Computed properties of Mg2Zn4SeTe5 (P3m1)

Mg2Zn4SeTe5 was derived from Mg2Cd4SeTe5 (P3m1; itself made from CdTe by substitution) by replacing Cd by Zn.

The geometry is from PBE (VASP, 500 eV cutoff) under symmetry constraints. Single-point runs followed with the hybrid PBE0 (VASP). Values from the machine-learned potential MACE-MPA-0 follow a separate relaxation.

Computing times, on virtual CPUs of a shared server
Method | k-points | One run
PBE (VASP) | 7×7×1 | 3.1 min on 2 CPUs
PBE0 (VASP) | 4×4×1 | 5 min on 12 CPUs
MACE-MPA-0 | n/a | under 1 s on 1 CPU
One run is the wall time to compute the 12-atom cell from scratch, at fixed geometry with those k-points, plus any analysis of its bands, orbitals and charges, which differs between methods.

Spin-orbit coupling is left out of the properties listed below, though the crystal holds Te.

The crystal is trigonal, P3m1 (No. 156), with a = 4.389 Å, c = 21.613 Å. Its sites are Mg 1c (2/3, 1/3, 0.8214), 1b (1/3, 2/3, 0.1667); Se 1c (2/3, 1/3, 0.7012); Zn 1a (0, 0, 0.9949), 1b (1/3, 2/3, 0.6692), 1a (0, 0, 0.5049), 1c (2/3, 1/3, 0.3403); Te 1a (0, 0, 0.8715), 1b (1/3, 2/3, 0.5456), 1a (0, 0, 0.3813), 1c (2/3, 1/3, 0.2168), 1b (1/3, 2/3, 0.0364).

Property | Method and value
Band gap (eV) | PBE gives 0.72, PBE0 gives 2.25
Formation energy (eV/atom) | PBE gives −0.615, MACE-MPA-0 gives −0.643
Volume per atom (Å³) | PBE gives 30.05, MACE-MPA-0 gives 30.40
Bulk modulus (GPa) | MACE-MPA-0 gives 43
Harmonic-mean electron mass (m_e) | PBE gives 0.112

In PBE the gap is direct; the valence edge is mainly Te p. Local-orbital PBE in the program CP2K has no result, as it failed a test of convergence. mBJ in the program VASP has no result, as it failed a test of convergence.

At 0 K, MACE-MPA-0 finds no imaginary vibration in a supercell of 48 atoms.